Relaxed structures: Pt2Ni5Ga2

Films of Pt2Ni5Ga2 with (110) faces were cut to different thicknesses. Each has the bulk's composition, and bare surfaces. Indices refer to the conventional cell of the ordered crystal (C2/m). The in-plane lattice was held at the bulk's, and all atoms relaxed.

The (110) surface of Pt2Ni5Ga2 (C2/m), 6.8 Å film, relaxed in r2SCAN:
18
Lattice="5.8419 -0.0024 0 -1.763 5.5655 0 0 0 19.3534" pbc="T T F"
Pt 3.959 0.093 6.658
Ni -1.28 4.605 7.034
Ni 0.931 3.49 7.242
Ga 3.63 2.436 7.42
Ni -0.093 1.173 8.028
Ga 0.465 5.527 8.408
Ni 2.952 4.504 8.785
Ni -0.608 3.368 9.125
Pt 1.746 2.295 9.272
Pt 4.095 1.161 10.081
Ni 0.607 0.09 10.228
Ni 1.125 4.518 10.569
Ga 3.613 3.495 10.945
Ni 0.092 2.286 11.325
Ga 2.21 1.02 11.933
Ni 3.146 5.531 12.111
Ni -0.485 4.419 12.319
Pt 1.881 3.363 12.695

The (110) surface of Pt2Ni5Ga2 (C2/m), 6.8 Å film, relaxed in PBEsol:
18
Lattice="5.8233 0 0 -1.755 5.5457 0 0 0 19.3534" pbc="T T F"
Pt 3.969 0.081 6.667
Ni -1.242 4.577 7.041
Ni 0.994 3.463 7.274
Ga 3.592 2.426 7.421
Ni -0.069 1.178 8.013
Ga 0.469 5.517 8.409
Ni 2.947 4.48 8.782
Ni -0.595 3.358 9.122
Pt 1.732 2.288 9.333
Pt 4.092 1.159 10.021
Ni 0.595 0.088 10.231
Ni 1.121 4.513 10.572
Ga 3.599 3.475 10.944
Ni 0.069 2.269 11.341
Ga 2.232 1.021 11.932
Ni 3.074 5.529 12.079
Ni -0.513 4.415 12.313
Pt 1.854 3.366 12.686

The (110) surface of Pt2Ni5Ga2 (C2/m), 10.1 Å film, relaxed in r2SCAN:
27
Lattice="5.8419 -0.0024 0 -1.763 5.5655 0 0 0 22.7332" pbc="T T F"
Pt 3.949 0.105 6.663
Ni -1.262 4.585 7.02
Ni 1.002 3.477 7.292
Ga 3.574 2.438 7.416
Ni -0.07 1.19 7.976
Ga 0.424 5.549 8.397
Ni 2.928 4.473 8.762
Ni -0.632 3.381 9.112
Pt 1.677 2.303 9.389
Pt 4.08 1.152 9.94
Ni 0.542 0.081 10.242
Ni 1.059 4.524 10.572
Ga 3.585 3.549 10.953
Ni -0.001 2.306 11.367
Ga 2.255 1.06 11.78
Ni 4.78 0.085 12.161
Ni -0.544 4.53 12.491
Pt 1.76 3.457 12.794
Pt 4.163 2.306 13.344
Ni 0.63 1.23 13.621
Ni 2.912 0.136 13.971
Ga 3.653 4.626 14.336
Ni 0.069 3.421 14.758
Ga 2.266 2.171 15.317
Ni 4.838 1.132 15.441
Ni 1.26 0.026 15.714
Pt 1.891 4.504 16.07

The (110) surface of Pt2Ni5Ga2 (C2/m), 10.1 Å film, relaxed in PBEsol:
27
Lattice="5.8233 0 0 -1.755 5.5457 0 0 0 22.7332" pbc="T T F"
Pt 3.961 0.081 6.678
Ni -1.236 4.563 7.033
Ni 1.022 3.449 7.31
Ga 3.563 2.423 7.418
Ni -0.052 1.189 7.981
Ga 0.439 5.53 8.408
Ni 2.928 4.453 8.772
Ni -0.619 3.368 9.121
Pt 1.681 2.297 9.414
Pt 4.077 1.147 9.926
Ni 0.547 0.078 10.243
Ni 1.07 4.507 10.584
Ga 3.574 3.536 10.957
Ni 0 2.298 11.367
Ga 2.25 1.06 11.776
Ni 4.753 0.089 12.149
Ni -0.547 4.517 12.49
Pt 1.747 3.449 12.808
Pt 4.142 2.298 13.319
Ni 0.619 1.227 13.612
Ni 2.895 0.143 13.961
Ga 3.629 4.611 14.326
Ni 0.052 3.407 14.752
Ga 2.261 2.172 15.315
Ni 4.802 1.147 15.423
Ni 1.236 0.033 15.701
Pt 1.862 4.514 16.055

The (110) surface of Pt2Ni5Ga2 (C2/m), 13.5 Å film, relaxed in r2SCAN:
36
Lattice="5.8419 -0.0024 0 -1.763 5.5655 0 0 0 26.113" pbc="T T F"
Pt 3.947 0.105 6.655
Ni -1.26 4.592 7.021
Ni 0.996 3.476 7.281
Ga 3.58 2.439 7.409
Ni -0.073 1.195 7.969
Ga 0.436 5.543 8.403
Ni 2.928 4.477 8.753
Ni -0.629 3.382 9.111
Pt 1.682 2.304 9.373
Pt 4.082 1.151 9.944
Ni 0.544 0.072 10.228
Ni 1.072 4.513 10.595
Ga 3.562 3.546 10.941
Ni 0.021 2.302 11.354
Ga 2.227 1.066 11.768
Ni 4.764 0.061 12.147
Ni -0.581 4.537 12.483
Pt 1.711 3.48 12.867
Pt 4.128 2.282 13.246
Ni 0.578 1.227 13.63
Ni 2.839 0.136 13.966
Ga 3.613 4.696 14.345
Ni -0.023 3.462 14.759
Ga 2.278 2.216 15.172
Ni 4.768 1.249 15.518
Ni 1.217 0.127 15.885
Pt 1.758 4.611 16.169
Pt 4.157 3.457 16.74
Ni 0.626 2.383 17.002
Ni 2.912 1.285 17.36
Ga 5.404 0.219 17.71
Ni 0.071 4.569 18.144
Ga 2.26 3.323 18.704
Ni 4.843 2.286 18.832
Ni 1.257 1.172 19.092
Pt 3.655 0.091 19.458

The (110) surface of Pt2Ni5Ga2 (C2/m), 13.5 Å film, relaxed in PBEsol:
36
Lattice="5.8233 0 0 -1.755 5.5457 0 0 0 26.113" pbc="T T F"
Pt 3.958 0.08 6.676
Ni -1.237 4.566 7.038
Ni 1.015 3.447 7.302
Ga 3.565 2.422 7.417
Ni -0.057 1.192 7.979
Ga 0.447 5.523 8.415
Ni 2.927 4.456 8.769
Ni -0.615 3.366 9.124
Pt 1.686 2.296 9.401
Pt 4.078 1.145 9.936
Ni 0.549 0.07 10.235
Ni 1.08 4.495 10.605
Ga 3.557 3.532 10.95
Ni 0.021 2.292 11.361
Ga 2.229 1.061 11.774
Ni 4.741 0.067 12.142
Ni -0.577 4.522 12.487
Pt 1.708 3.468 12.869
Pt 4.115 2.276 13.244
Ni 0.577 1.222 13.626
Ni 2.837 0.132 13.971
Ga 3.594 4.683 14.339
Ni -0.021 3.453 14.752
Ga 2.266 2.213 15.163
Ni 4.743 1.25 15.508
Ni 1.206 0.129 15.878
Pt 1.745 4.6 16.177
Pt 4.137 3.449 16.712
Ni 0.615 2.379 16.989
Ni 2.896 1.288 17.344
Ga 5.376 0.222 17.698
Ni 0.057 4.553 18.134
Ga 2.258 3.323 18.696
Ni 4.808 2.298 18.811
Ni 1.237 1.178 19.075
Pt 3.62 0.118 19.437
